Relaxed structures from a DFT study of Zr on Mo's site in MoTe2 (P63/mmc)

They can include metastable forms and reference structures, such as a clean host or a free molecule. Learned potentials proposed many of the starting structures, and made any amorphous part.

A periodic cell (Mo17Te36Zr, net moment 2 μB), relaxed in r2SCAN+rVV10 with forces of up to 0.19 eV/Å left:
54
Lattice="10.6266 0 0 5.3133 9.2029 0 0 0 14.1809" pbc="T T T"
Te 1.862 0.969 1.705
Te 5.333 1.022 1.731
Te 8.783 0.984 1.685
Te 7.078 4.096 1.749
Te 10.627 4.191 1.686
Te 8.885 7.142 1.714
Te 12.384 7.176 1.714
Te 3.521 4.089 1.772
Te 5.318 7.183 1.781
Mo 3.608 2.013 3.543
Mo 7.059 2.055 3.544
Zr 10.606 2.054 3.545
Mo 5.302 5.114 3.543
Mo 8.831 5.134 3.544
Mo 12.37 5.194 3.544
Mo 7.188 8.127 3.543
Mo 10.628 8.174 3.543
Mo 14.096 8.162 3.544
Te 3.521 4.089 5.313
Te 7.078 4.096 5.337
Te 5.318 7.182 5.306
Te 1.864 0.968 5.38
Te 5.333 1.02 5.356
Te 8.783 0.983 5.402
Te 10.627 4.188 5.402
Te 8.886 7.142 5.372
Te 12.384 7.175 5.372
Te 3.543 2.045 8.837
Te 7.084 2.046 8.839
Te 10.628 2.042 8.835
Te 5.311 5.113 8.832
Te 8.854 5.11 8.84
Te 12.398 5.112 8.839
Te 7.085 8.177 8.839
Te 10.627 8.181 8.838
Te 14.169 8.179 8.839
Mo 1.775 1.025 10.63
Mo 5.316 1.026 10.63
Mo 8.86 1.027 10.631
Mo 3.548 4.095 10.63
Mo 7.082 4.096 10.63
Mo 10.63 4.091 10.631
Mo 5.316 7.157 10.63
Mo 8.859 7.161 10.631
Mo 12.4 7.161 10.631
Te 3.542 2.046 12.424
Te 7.083 2.047 12.421
Te 10.628 2.043 12.427
Te 5.31 5.114 12.429
Te 8.853 5.112 12.421
Te 12.398 5.113 12.422
Te 7.084 8.179 12.423
Te 10.627 8.181 12.423
Te 14.169 8.18 12.422

A periodic cell (Mo17Te36Zr, charge +2), relaxed in r2SCAN+rVV10:
54
Lattice="10.6266 0 0 5.3133 9.2029 0 0 0 14.1809" pbc="T T T"
Te 8.796 0.989 1.663
Te 1.867 0.969 1.761
Te 5.369 1.032 1.793
Te 3.528 4.09 1.839
Te 7.081 4.092 1.796
Te 10.634 4.203 1.762
Te 5.316 7.161 1.789
Te 8.859 7.155 1.83
Te 12.428 7.21 1.78
Mo 3.611 1.989 3.611
Zr 10.537 1.997 3.591
Mo 7.109 2.07 3.625
Mo 5.333 5.134 3.615
Mo 8.813 5.09 3.621
Mo 12.378 5.216 3.613
Mo 7.056 8.143 3.622
Mo 10.681 8.21 3.613
Mo 14.192 8.176 3.622
Te 1.855 0.979 5.424
Te 5.365 1.034 5.419
Te 3.53 4.09 5.351
Te 7.082 4.1 5.418
Te 10.634 4.185 5.425
Te 5.319 7.161 5.421
Te 8.868 7.162 5.371
Te 12.429 7.202 5.429
Te 8.82 0.997 5.525
Te 3.531 2.038 8.78
Te 7.078 2.042 8.788
Te 10.623 2.041 8.784
Te 5.303 5.106 8.779
Te 8.849 5.107 8.783
Te 12.387 5.106 8.782
Te 7.077 8.176 8.785
Te 10.617 8.172 8.78
Te 14.164 8.177 8.788
Mo 1.77 1.022 10.564
Mo 5.309 1.02 10.555
Mo 8.853 1.024 10.564
Mo 3.538 4.087 10.558
Mo 7.081 4.095 10.558
Mo 10.624 4.087 10.563
Mo 5.312 7.15 10.559
Mo 8.851 7.156 10.559
Mo 12.396 7.159 10.556
Te 3.538 2.037 12.369
Te 7.072 2.043 12.363
Te 10.619 2.038 12.375
Te 5.302 5.102 12.369
Te 8.846 5.107 12.37
Te 12.39 5.107 12.367
Te 7.077 8.17 12.369
Te 10.618 8.172 12.367
Te 14.163 8.169 12.363

A periodic cell (Mo17Te36Zr, charge +2, net moment 2 μB), relaxed in r2SCAN+rVV10 with forces of up to 0.10 eV/Å left:
54
Lattice="10.6266 0 0 5.3133 9.2029 0 0 0 14.1809" pbc="T T T"
Te 1.874 0.96 1.731
Te 5.32 1.012 1.74
Te 8.768 0.972 1.736
Te 10.624 4.222 1.722
Te 8.883 7.178 1.748
Te 12.388 7.177 1.741
Te 3.517 4.077 1.823
Te 7.088 4.086 1.819
Te 5.314 7.162 1.82
Mo 3.627 1.992 3.608
Mo 7.004 1.999 3.603
Zr 10.636 2.058 3.574
Mo 5.299 5.102 3.597
Mo 8.843 5.211 3.6
Mo 12.394 5.215 3.608
Mo 7.163 8.119 3.6
Mo 14.092 8.132 3.603
Mo 10.637 8.189 3.597
Te 1.862 0.968 5.427
Te 5.328 1.009 5.442
Te 8.788 0.985 5.42
Te 3.523 4.082 5.361
Te 7.098 4.087 5.359
Te 10.624 4.202 5.432
Te 5.317 7.169 5.361
Te 8.885 7.177 5.431
Te 12.391 7.183 5.439
Te 3.537 2.042 8.798
Te 7.085 2.043 8.8
Te 10.626 2.044 8.799
Te 5.309 5.111 8.787
Te 8.856 5.109 8.801
Te 12.392 5.109 8.799
Te 7.08 8.181 8.8
Te 10.622 8.178 8.802
Te 14.167 8.182 8.799
Mo 1.774 1.027 10.579
Mo 5.317 1.028 10.572
Mo 8.863 1.028 10.579
Mo 3.549 4.096 10.57
Mo 7.085 4.096 10.57
Mo 10.631 4.093 10.58
Mo 5.317 7.158 10.571
Mo 8.856 7.161 10.573
Mo 12.403 7.161 10.572
Te 3.544 2.048 12.377
Te 7.083 2.048 12.376
Te 10.628 2.043 12.389
Te 5.312 5.112 12.38
Te 8.851 5.113 12.377
Te 12.402 5.114 12.377
Te 7.082 8.176 12.378
Te 10.626 8.181 12.373
Te 14.169 8.178 12.377

A periodic cell (Mo17Te36Zr, charge -2), relaxed in r2SCAN+rVV10:
54
Lattice="10.6266 0 0 5.3133 9.2029 0 0 0 14.1809" pbc="T T T"
Te 1.85 0.978 1.668
Te 5.32 1.015 1.709
Te 8.781 0.981 1.673
Te 10.627 4.185 1.667
Te 8.866 7.165 1.738
Te 12.393 7.168 1.713
Te 3.525 4.079 1.769
Te 7.098 4.085 1.756
Te 5.316 7.172 1.757
Mo 3.578 1.991 3.526
Mo 7.041 2.014 3.525
Zr 10.624 2.039 3.53
Mo 5.315 5.112 3.526
Mo 8.865 5.143 3.526
Mo 12.37 5.165 3.526
Mo 7.116 8.17 3.527
Mo 10.635 8.185 3.526
Mo 14.123 8.155 3.526
Te 5.32 1.014 5.342
Te 3.526 4.08 5.283
Te 7.097 4.084 5.295
Te 5.315 7.171 5.297
Te 8.867 7.164 5.314
Te 12.393 7.167 5.338
Te 1.855 0.975 5.388
Te 8.779 0.977 5.381
Te 10.628 4.18 5.385
Te 3.544 2.045 8.829
Te 7.082 2.045 8.831
Te 10.626 2.045 8.826
Te 5.312 5.112 8.822
Te 8.852 5.111 8.829
Te 12.398 5.112 8.828
Te 7.082 8.176 8.828
Te 10.624 8.18 8.828
Te 14.17 8.179 8.828
Mo 1.777 1.025 10.623
Mo 5.317 1.026 10.627
Mo 8.861 1.026 10.625
Mo 3.55 4.095 10.626
Mo 7.084 4.096 10.626
Mo 10.63 4.096 10.626
Mo 5.317 7.156 10.626
Mo 8.858 7.16 10.625
Mo 12.401 7.161 10.624
Te 3.541 2.044 12.423
Te 7.085 2.044 12.423
Te 10.628 2.044 12.422
Te 5.312 5.11 12.43
Te 8.852 5.111 12.423
Te 12.398 5.112 12.422
Te 7.083 8.178 12.422
Te 10.625 8.177 12.424
Te 14.169 8.178 12.421

A periodic cell (Mo17Te36Zr, charge -1, net moment 1 μB), relaxed in r2SCAN+rVV10:
54
Lattice="10.6266 0 0 5.3133 9.2029 0 0 0 14.1809" pbc="T T T"
Te 1.845 0.977 1.698
Te 5.309 1.02 1.739
Te 8.772 0.982 1.696
Te 10.618 4.185 1.677
Te 8.875 7.153 1.723
Te 12.378 7.151 1.729
Te 3.534 4.092 1.764
Te 7.087 4.09 1.76
Te 5.315 7.185 1.78
Mo 3.565 2.031 3.544
Mo 7.043 2.032 3.544
Zr 10.615 2.072 3.545
Mo 5.313 5.121 3.545
Mo 12.395 5.146 3.544
Mo 8.835 5.155 3.545
Mo 7.167 8.148 3.544
Mo 10.62 8.171 3.544
Mo 14.092 8.151 3.544
Te 5.308 1.018 5.349
Te 3.534 4.091 5.325
Te 7.087 4.09 5.329
Te 5.316 7.185 5.309
Te 1.847 0.976 5.389
Te 8.772 0.98 5.392
Te 10.619 4.184 5.413
Te 8.876 7.152 5.366
Te 12.38 7.15 5.359
Te 3.543 2.046 8.838
Te 7.082 2.047 8.838
Te 10.626 2.045 8.834
Te 5.313 5.114 8.832
Te 8.853 5.111 8.839
Te 12.399 5.111 8.837
Te 7.084 8.178 8.838
Te 10.626 8.181 8.836
Te 14.168 8.178 8.838
Mo 1.774 1.026 10.631
Mo 5.316 1.025 10.632
Mo 8.859 1.026 10.631
Mo 3.549 4.096 10.632
Mo 7.083 4.096 10.632
Mo 10.63 4.093 10.632
Mo 5.316 7.157 10.632
Mo 8.86 7.161 10.631
Mo 12.4 7.161 10.631
Te 3.541 2.046 12.425
Te 7.084 2.046 12.425
Te 10.626 2.044 12.428
Te 5.313 5.114 12.433
Te 8.853 5.112 12.424
Te 12.4 5.112 12.425
Te 7.085 8.178 12.424
Te 10.627 8.179 12.426
Te 14.168 8.178 12.424

A periodic cell (Mo37Te76Zr, net moment 2 μB), relaxed in r2SCAN+rVV10:
114
Lattice="-12.3977 -9.2029 0 -14.1688 6.1353 0 -7.0844 0 -14.1809" pbc="T T T"
Te -17.609 -8.235 -12.467
Te -19.49 -4.995 -12.485
Te -28.287 -2.063 -12.461
Te -10.682 -2.075 -12.454
Te -17.711 -1.986 -12.455
Te -8.964 0.969 -12.484
Te -17.67 4.064 -12.463
Te -26.558 -5.108 -12.426
Te -23.024 -5.106 -12.433
Te -15.967 -5.118 -12.398
Te -24.785 -2.035 -12.431
Te -21.268 -2.006 -12.424
Te -14.187 -2.044 -12.437
Te -26.584 1.018 -12.432
Te -23.039 1.046 -12.441
Te -19.495 1.049 -12.433
Te -15.948 1.03 -12.436
Te -12.429 1.025 -12.43
Te -21.264 4.124 -12.395
Mo -15.835 -7.211 -10.633
Zr -19.508 -7.144 -10.635
Mo -28.338 -4.087 -10.633
Mo -24.785 -4.081 -10.634
Mo -21.284 -4.051 -10.634
Mo -14.178 -4.083 -10.634
Mo -17.734 -3.98 -10.635
Mo -8.967 -1.059 -10.633
Mo -26.56 -1.028 -10.633
Mo -23.035 -0.98 -10.633
Mo -19.474 -0.992 -10.634
Mo -15.946 -1.011 -10.635
Mo -12.418 -1.031 -10.634
Mo -24.815 2.041 -10.633
Mo -14.19 2.046 -10.634
Mo -21.272 2.057 -10.633
Mo -17.712 2.055 -10.634
Mo -10.676 2.06 -10.633
Mo -19.381 5.053 -10.633
Te -15.968 -5.117 -8.871
Te -21.264 4.123 -8.871
Te -17.611 -8.235 -8.801
Te -23.024 -5.106 -8.834
Te -12.414 -5.118 -8.835
Te -19.489 -4.996 -8.783
Te -28.286 -2.062 -8.806
Te -10.683 -2.075 -8.814
Te -24.784 -2.036 -8.836
Te -21.267 -2.007 -8.844
Te -17.711 -1.985 -8.814
Te -14.186 -2.045 -8.832
Te -23.038 1.046 -8.826
Te -19.495 1.047 -8.835
Te -15.947 1.028 -8.833
Te -12.428 1.024 -8.837
Te -8.961 0.97 -8.784
Te -17.669 4.063 -8.803
Te -14.159 4.094 -8.842
Te -19.481 -7.158 -5.349
Te -15.935 -7.157 -5.341
Te -12.396 -7.159 -5.334
Te -24.795 -4.089 -5.339
Te -21.256 -4.087 -5.342
Te -17.707 -4.087 -5.343
Te -14.169 -4.09 -5.341
Te -10.628 -4.091 -5.338
Te -23.026 -1.023 -5.339
Te -19.482 -1.021 -5.342
Te -15.938 -1.021 -5.34
Te -12.398 -1.022 -5.34
Te -8.854 -1.026 -5.341
Te -5.312 -1.025 -5.343
Te -21.254 2.046 -5.343
Te -17.711 2.044 -5.34
Te -14.169 2.047 -5.341
Te -10.629 2.047 -5.341
Te -15.938 5.113 -5.336
Mo -19.481 -5.112 -3.55
Mo -14.169 -8.18 -3.538
Mo -23.025 -5.112 -3.544
Mo -15.94 -5.11 -3.545
Mo -12.399 -5.112 -3.54
Mo -8.854 -5.112 -3.544
Mo -24.794 -2.046 -3.538
Mo -21.253 -2.043 -3.544
Mo -17.71 -2.043 -3.545
Mo -14.169 -2.045 -3.544
Mo -10.627 -2.045 -3.544
Mo -7.084 -2.047 -3.544
Mo -19.484 1.024 -3.545
Mo -15.939 1.024 -3.543
Mo -12.4 1.023 -3.543
Mo -8.855 1.023 -3.549
Mo -5.313 1.023 -3.55
Mo -17.712 4.09 -3.544
Mo -14.168 4.089 -3.542
Te -21.25 -4.091 -1.751
Te -8.854 -1.021 -1.75
Te -10.625 2.043 -1.75
Te -7.083 2.046 -1.752
Te -15.944 -7.154 -1.749
Te -12.396 -7.158 -1.739
Te -24.794 -4.093 -1.743
Te -17.712 -4.09 -1.749
Te -14.171 -4.089 -1.746
Te -10.624 -4.089 -1.746
Te -7.085 -4.092 -1.746
Te -23.022 -1.021 -1.745
Te -19.48 -1.021 -1.749
Te -15.94 -1.021 -1.747
Te -12.398 -1.022 -1.746
Te -5.314 -1.02 -1.749
Te -17.712 2.045 -1.749
Te -14.168 2.047 -1.744
Te -15.94 5.11 -1.745

A periodic cell (Mo37Te76Zr, charge -2), relaxed in r2SCAN+rVV10:
114
Lattice="-12.3977 -9.2029 0 -14.1688 6.1353 0 -7.0844 0 -14.1809" pbc="T T T"
Te -17.625 -8.234 -12.495
Te -19.485 -5.013 -12.499
Te -8.942 0.97 -12.492
Te -26.551 -5.122 -12.436
Te -23.005 -5.124 -12.417
Te -15.962 -5.128 -12.415
Te -28.306 -2.062 -12.442
Te -14.186 -2.06 -12.436
Te -10.656 -2.067 -12.439
Te -24.782 -2.049 -12.435
Te -21.26 -2.012 -12.44
Te -17.712 -2.015 -12.443
Te -26.581 1.009 -12.435
Te -23.034 1.037 -12.434
Te -19.488 1.039 -12.435
Te -15.943 1.022 -12.443
Te -12.428 1.008 -12.44
Te -21.256 4.111 -12.414
Te -17.687 4.071 -12.439
Zr -19.484 -7.158 -10.639
Mo -15.889 -7.191 -10.64
Mo -28.318 -4.103 -10.64
Mo -24.788 -4.094 -10.64
Mo -14.177 -4.1 -10.639
Mo -21.256 -4.035 -10.64
Mo -17.715 -4.033 -10.641
Mo -8.908 -1.057 -10.638
Mo -26.551 -1.037 -10.639
Mo -23.026 -1.002 -10.639
Mo -19.485 -1.001 -10.64
Mo -15.944 -1.011 -10.64
Mo -12.422 -1.036 -10.64
Mo -24.82 2.033 -10.638
Mo -17.702 2.036 -10.639
Mo -14.183 2.036 -10.64
Mo -10.68 2.016 -10.64
Mo -21.26 2.052 -10.638
Mo -19.436 5.081 -10.638
Te -23.005 -5.124 -8.864
Te -15.963 -5.128 -8.865
Te -21.256 4.111 -8.86
Te -17.624 -8.233 -8.783
Te -12.412 -5.128 -8.841
Te -19.485 -5.013 -8.782
Te -28.308 -2.061 -8.838
Te -24.781 -2.051 -8.843
Te -14.186 -2.059 -8.843
Te -10.657 -2.067 -8.838
Te -21.259 -2.013 -8.84
Te -17.712 -2.016 -8.839
Te -23.033 1.037 -8.842
Te -19.488 1.038 -8.843
Te -15.942 1.02 -8.838
Te -12.427 1.007 -8.84
Te -8.943 0.971 -8.786
Te -17.686 4.07 -8.838
Te -14.153 4.083 -8.844
Te -19.482 -7.158 -5.352
Te -15.935 -7.156 -5.344
Te -12.397 -7.158 -5.336
Te -24.795 -4.088 -5.343
Te -21.257 -4.087 -5.345
Te -17.707 -4.088 -5.347
Te -14.168 -4.089 -5.344
Te -10.629 -4.091 -5.342
Te -23.026 -1.022 -5.341
Te -19.482 -1.021 -5.344
Te -15.938 -1.021 -5.342
Te -12.398 -1.024 -5.344
Te -8.854 -1.026 -5.346
Te -5.313 -1.026 -5.345
Te -21.254 2.045 -5.346
Te -17.711 2.045 -5.343
Te -14.169 2.047 -5.343
Te -10.629 2.047 -5.346
Te -15.941 5.114 -5.342
Mo -19.481 -5.111 -3.553
Mo -8.856 1.022 -3.553
Mo -5.312 1.022 -3.553
Mo -14.169 -8.181 -3.541
Mo -23.025 -5.112 -3.546
Mo -15.939 -5.11 -3.548
Mo -12.398 -5.111 -3.542
Mo -8.854 -5.112 -3.548
Mo -24.794 -2.046 -3.541
Mo -21.253 -2.043 -3.546
Mo -17.71 -2.044 -3.547
Mo -14.168 -2.045 -3.546
Mo -10.626 -2.045 -3.547
Mo -7.084 -2.047 -3.546
Mo -19.483 1.023 -3.547
Mo -15.939 1.024 -3.546
Mo -12.398 1.023 -3.547
Mo -17.711 4.09 -3.546
Mo -14.168 4.09 -3.547
Te -15.945 -7.155 -1.751
Te -21.251 -4.091 -1.752
Te -17.711 -4.091 -1.751
Te -19.48 -1.022 -1.751
Te -8.855 -1.021 -1.752
Te -5.314 -1.021 -1.751
Te -10.626 2.044 -1.753
Te -7.084 2.046 -1.758
Te -12.397 -7.158 -1.743
Te -24.796 -4.094 -1.747
Te -14.172 -4.089 -1.748
Te -10.624 -4.089 -1.749
Te -7.085 -4.092 -1.748
Te -23.022 -1.02 -1.748
Te -15.941 -1.021 -1.75
Te -12.397 -1.022 -1.749
Te -17.712 2.045 -1.75
Te -14.168 2.046 -1.748
Te -15.94 5.11 -1.748

A periodic cell (Mo37Te76Zr, charge -1, net moment 1 μB), relaxed in r2SCAN+rVV10:
114
Lattice="-12.3977 -9.2029 0 -14.1688 6.1353 0 -7.0844 0 -14.1809" pbc="T T T"
Te -17.617 -8.222 -12.47
Te -19.487 -4.989 -12.505
Te -10.682 -2.07 -12.455
Te -8.96 0.979 -12.471
Te -17.668 4.069 -12.452
Te -26.549 -5.107 -12.428
Te -23.011 -5.107 -12.421
Te -15.958 -5.11 -12.422
Te -28.305 -2.049 -12.432
Te -24.78 -2.037 -12.436
Te -21.265 -2.001 -12.428
Te -17.712 -2.008 -12.432
Te -14.19 -2.044 -12.429
Te -26.582 1.017 -12.425
Te -23.034 1.049 -12.433
Te -15.949 1.034 -12.439
Te -12.436 1.021 -12.437
Te -19.492 1.05 -12.433
Te -21.26 4.133 -12.392
Mo -15.884 -7.158 -10.633
Zr -19.486 -7.098 -10.635
Mo -28.325 -4.099 -10.633
Mo -24.782 -4.075 -10.634
Mo -14.186 -4.089 -10.633
Mo -21.264 -4.032 -10.634
Mo -17.702 -4.035 -10.634
Mo -8.968 -1.061 -10.633
Mo -26.542 -1.033 -10.633
Mo -23.033 -0.985 -10.633
Mo -19.484 -0.986 -10.634
Mo -15.945 -0.996 -10.635
Mo -12.416 -1.028 -10.634
Mo -14.189 2.047 -10.634
Mo -10.693 2.043 -10.635
Mo -24.814 2.05 -10.633
Mo -21.261 2.063 -10.632
Mo -17.71 2.051 -10.633
Mo -19.383 5.079 -10.633
Te -21.259 4.133 -8.874
Te -17.62 -8.222 -8.797
Te -23.011 -5.107 -8.849
Te -15.959 -5.11 -8.845
Te -12.413 -5.119 -8.841
Te -19.487 -4.99 -8.764
Te -10.682 -2.069 -8.812
Te -28.305 -2.049 -8.835
Te -24.78 -2.039 -8.83
Te -21.263 -2.003 -8.839
Te -17.711 -2.009 -8.837
Te -14.189 -2.045 -8.84
Te -23.034 1.049 -8.832
Te -19.491 1.049 -8.833
Te -15.947 1.032 -8.83
Te -12.435 1.021 -8.833
Te -8.957 0.98 -8.799
Te -17.668 4.068 -8.814
Te -14.151 4.095 -8.84
Te -19.482 -7.158 -5.349
Te -15.936 -7.157 -5.341
Te -12.398 -7.158 -5.336
Te -24.795 -4.089 -5.341
Te -21.257 -4.086 -5.343
Te -17.707 -4.088 -5.343
Te -14.167 -4.089 -5.341
Te -10.629 -4.092 -5.339
Te -23.026 -1.023 -5.34
Te -19.481 -1.022 -5.343
Te -15.938 -1.022 -5.341
Te -12.398 -1.024 -5.34
Te -8.856 -1.027 -5.342
Te -5.312 -1.026 -5.343
Te -21.254 2.046 -5.344
Te -17.711 2.044 -5.34
Te -14.169 2.046 -5.342
Te -10.628 2.046 -5.344
Te -15.94 5.113 -5.339
Mo -14.17 -8.181 -3.539
Mo -23.025 -5.113 -3.544
Mo -19.482 -5.111 -3.55
Mo -15.94 -5.11 -3.544
Mo -12.399 -5.112 -3.539
Mo -8.855 -5.112 -3.545
Mo -24.795 -2.046 -3.54
Mo -21.253 -2.043 -3.544
Mo -17.711 -2.044 -3.544
Mo -14.17 -2.044 -3.542
Mo -10.627 -2.046 -3.543
Mo -7.084 -2.047 -3.544
Mo -19.483 1.022 -3.545
Mo -15.939 1.023 -3.543
Mo -12.399 1.023 -3.544
Mo -8.856 1.022 -3.549
Mo -5.313 1.022 -3.549
Mo -17.711 4.089 -3.543
Mo -14.168 4.089 -3.544
Te -7.084 2.046 -1.752
Te -15.944 -7.155 -1.747
Te -12.397 -7.158 -1.739
Te -24.794 -4.093 -1.744
Te -21.251 -4.09 -1.749
Te -17.711 -4.09 -1.747
Te -14.171 -4.089 -1.744
Te -10.622 -4.09 -1.745
Te -7.083 -4.092 -1.745
Te -23.023 -1.021 -1.745
Te -19.48 -1.021 -1.746
Te -15.94 -1.021 -1.745
Te -12.397 -1.022 -1.744
Te -8.855 -1.022 -1.748
Te -5.314 -1.021 -1.748
Te -17.711 2.044 -1.747
Te -14.168 2.047 -1.744
Te -10.625 2.043 -1.75
Te -15.94 5.11 -1.744

A periodic cell (Mo17Te36Zr, charge +2), relaxed in HSE06:
54
Lattice="10.6266 0 0 5.3133 9.2029 0 0 0 14.1809" pbc="T T T"
Te 8.787 0.982 1.7
Te 1.876 0.962 1.806
Te 5.375 1.026 1.827
Te 7.082 4.09 1.834
Te 10.636 4.215 1.808
Te 5.314 7.163 1.828
Te 12.427 7.217 1.817
Te 3.525 4.088 1.885
Te 8.859 7.155 1.869
Mo 3.621 1.981 3.622
Zr 10.527 1.992 3.603
Mo 7.106 2.067 3.634
Mo 5.331 5.133 3.627
Mo 8.809 5.093 3.631
Mo 12.376 5.229 3.624
Mo 7.055 8.138 3.633
Mo 10.678 8.208 3.627
Mo 14.19 8.177 3.633
Te 3.529 4.088 5.336
Te 1.863 0.973 5.405
Te 5.371 1.03 5.41
Te 7.081 4.097 5.401
Te 10.633 4.196 5.404
Te 5.316 7.162 5.406
Te 8.864 7.162 5.36
Te 12.428 7.21 5.419
Te 8.813 0.996 5.516
Te 3.531 2.036 8.794
Te 7.077 2.039 8.801
Te 10.622 2.039 8.798
Te 5.301 5.104 8.794
Te 8.847 5.105 8.796
Te 12.385 5.104 8.797
Te 7.075 8.174 8.797
Te 10.615 8.171 8.795
Te 14.162 8.176 8.8
Mo 5.31 1.02 10.546
Mo 3.539 4.087 10.547
Mo 7.081 4.093 10.547
Mo 5.312 7.152 10.548
Mo 8.852 7.156 10.548
Mo 12.395 7.159 10.546
Mo 1.771 1.022 10.553
Mo 8.855 1.023 10.552
Mo 10.624 4.088 10.552
Te 3.541 2.039 12.329
Te 7.076 2.043 12.324
Te 10.622 2.04 12.333
Te 5.305 5.105 12.328
Te 8.848 5.109 12.328
Te 12.393 5.11 12.327
Te 7.079 8.173 12.329
Te 10.621 8.176 12.327
Te 14.165 8.173 12.325

A periodic cell (Mo17Te36Zr, net moment 2 μB), relaxed in HSE06:
54
Lattice="10.6266 0 0 5.3133 9.2029 0 0 0 14.1809" pbc="T T T"
Te 1.876 0.96 1.734
Te 5.342 1.014 1.739
Te 8.768 0.976 1.707
Te 10.626 4.217 1.706
Te 8.888 7.143 1.725
Te 12.375 7.187 1.722
Te 3.514 4.087 1.807
Te 7.081 4.093 1.771
Te 5.315 7.18 1.81
Mo 3.628 1.987 3.543
Mo 7.055 2.05 3.543
Zr 10.593 2.066 3.543
Mo 5.304 5.105 3.543
Mo 8.818 5.144 3.543
Mo 12.376 5.224 3.543
Mo 7.193 8.118 3.543
Mo 10.624 8.172 3.543
Mo 14.084 8.153 3.543
Te 5.343 1.011 5.346
Te 3.515 4.085 5.28
Te 7.081 4.092 5.315
Te 5.316 7.18 5.276
Te 1.878 0.959 5.351
Te 8.769 0.975 5.38
Te 10.626 4.214 5.381
Te 8.889 7.142 5.361
Te 12.376 7.185 5.364
Te 3.543 2.044 8.861
Te 7.085 2.046 8.862
Te 10.628 2.043 8.858
Te 5.31 5.113 8.857
Te 8.854 5.11 8.862
Te 12.399 5.112 8.861
Te 7.085 8.178 8.861
Te 10.627 8.181 8.86
Te 14.169 8.179 8.861
Mo 1.776 1.026 10.631
Mo 5.318 1.026 10.631
Mo 8.862 1.027 10.631
Mo 3.548 4.095 10.631
Mo 7.084 4.097 10.631
Mo 10.632 4.092 10.631
Mo 5.317 7.158 10.631
Mo 8.861 7.161 10.631
Mo 12.401 7.162 10.631
Te 3.543 2.045 12.402
Te 7.085 2.047 12.4
Te 10.628 2.043 12.404
Te 5.31 5.113 12.406
Te 8.854 5.111 12.399
Te 12.399 5.113 12.401
Te 7.085 8.178 12.401
Te 10.626 8.18 12.401
Te 14.169 8.179 12.4

A periodic cell (Mo17Te36Zr, charge -1, net moment 1 μB), relaxed in HSE06:
54
Lattice="10.6266 0 0 5.3133 9.2029 0 0 0 14.1809" pbc="T T T"
Te 1.859 0.97 1.726
Te 8.762 0.976 1.727
Te 10.618 4.204 1.688
Te 8.884 7.147 1.738
Te 12.37 7.149 1.746
Te 5.309 1.018 1.762
Te 3.531 4.093 1.789
Te 7.085 4.093 1.78
Te 5.314 7.188 1.813
Mo 3.574 2.035 3.544
Mo 7.037 2.04 3.544
Zr 10.617 2.093 3.544
Mo 5.31 5.115 3.544
Mo 8.829 5.151 3.544
Mo 12.392 5.151 3.544
Mo 7.186 8.134 3.544
Mo 14.074 8.146 3.544
Mo 10.618 8.165 3.544
Te 5.309 1.016 5.325
Te 3.531 4.093 5.299
Te 7.085 4.092 5.306
Te 8.884 7.146 5.349
Te 12.371 7.148 5.341
Te 5.315 7.187 5.276
Te 1.86 0.969 5.361
Te 8.762 0.975 5.361
Te 10.619 4.202 5.4
Te 3.543 2.045 8.861
Te 7.083 2.046 8.861
Te 10.627 2.045 8.857
Te 5.313 5.114 8.855
Te 8.853 5.111 8.861
Te 12.399 5.111 8.86
Te 7.084 8.178 8.86
Te 10.626 8.181 8.859
Te 14.168 8.179 8.86
Mo 1.775 1.026 10.631
Mo 5.317 1.025 10.633
Mo 8.861 1.026 10.632
Mo 3.55 4.095 10.632
Mo 7.084 4.096 10.632
Mo 10.631 4.093 10.632
Mo 5.317 7.158 10.632
Mo 8.86 7.161 10.631
Mo 12.401 7.161 10.631
Te 3.542 2.045 12.404
Te 7.084 2.045 12.403
Te 10.627 2.044 12.406
Te 5.313 5.114 12.409
Te 8.853 5.112 12.403
Te 12.4 5.112 12.403
Te 7.085 8.178 12.403
Te 10.627 8.179 12.405
Te 14.168 8.178 12.403

A periodic cell (Mo17Te36Zr, charge -2), relaxed in HSE06:
54
Lattice="10.6266 0 0 5.3133 9.2029 0 0 0 14.1809" pbc="T T T"
Te 1.849 0.977 1.689
Te 5.319 1.014 1.731
Te 8.78 0.98 1.695
Te 10.626 4.184 1.689
Te 12.393 7.168 1.735
Te 3.524 4.079 1.79
Te 7.097 4.084 1.777
Te 5.315 7.171 1.779
Te 8.865 7.165 1.76
Mo 3.579 1.992 3.526
Mo 7.041 2.015 3.525
Zr 10.624 2.039 3.531
Mo 5.315 5.112 3.526
Mo 8.866 5.143 3.526
Mo 12.37 5.166 3.526
Mo 7.117 8.171 3.527
Mo 10.636 8.186 3.526
Mo 14.124 8.156 3.527
Te 5.319 1.013 5.32
Te 3.524 4.08 5.261
Te 7.096 4.084 5.273
Te 5.314 7.17 5.275
Te 8.866 7.163 5.293
Te 12.393 7.167 5.316
Te 1.854 0.975 5.366
Te 8.778 0.976 5.36
Te 10.627 4.179 5.363
Te 10.627 2.046 8.848
Te 5.313 5.112 8.844
Te 12.399 5.112 8.85
Te 7.083 8.177 8.85
Te 10.625 8.181 8.85
Te 14.17 8.179 8.85
Te 3.545 2.046 8.851
Te 7.083 2.046 8.853
Te 8.853 5.112 8.85
Mo 1.776 1.024 10.623
Mo 5.316 1.025 10.627
Mo 8.86 1.026 10.625
Mo 3.549 4.095 10.626
Mo 7.083 4.096 10.626
Mo 10.63 4.095 10.626
Mo 5.316 7.155 10.626
Mo 8.858 7.16 10.625
Mo 12.401 7.161 10.624
Te 3.542 2.044 12.401
Te 7.085 2.045 12.401
Te 10.628 2.044 12.401
Te 5.313 5.111 12.408
Te 8.853 5.112 12.401
Te 12.399 5.113 12.4
Te 7.083 8.178 12.4
Te 10.626 8.178 12.402
Te 14.17 8.179 12.4
